Relaxed structures: Mg3ZnN

In Mg3ZnN, every Mg atom was replaced by Cu or Sr. Each began in the structure of Mg3ZnN, and the atoms and the lattice relaxed within its symmetry.

Mg3ZnN (Pm-3m), relaxed in mBEEF (VASP):
{"group": "Pm-3m", "cell": {"a": 4.242}, "sites": [["Mg", "3c", 0, 0.5, 0.5], ["N", "1b", 0.5, 0.5, 0.5], ["Zn", "1a", 0, 0, 0]]}

Cu3ZnN (Pm-3m), relaxed in PBEsol (our DFT code):
{"group": "Pm-3m", "cell": {"a": 3.871}, "sites": [["Cu", "3c", 0, 0.5, 0.5], ["N", "1b", 0.5, 0.5, 0.5], ["Zn", "1a", 0, 0, 0]]}

Cu3ZnN (Pm-3m), relaxed in mBEEF (VASP):
{"group": "Pm-3m", "cell": {"a": 3.92}, "sites": [["Cu", "3c", 0, 0.5, 0.5], ["N", "1b", 0.5, 0.5, 0.5], ["Zn", "1a", 0, 0, 0]]}

Sr3ZnN (Pm-3m), relaxed in mBEEF (VASP):
{"group": "Pm-3m", "cell": {"a": 5.262}, "sites": [["N", "1b", 0.5, 0.5, 0.5], ["Sr", "3c", 0, 0.5, 0.5], ["Zn", "1a", 0, 0, 0]]}
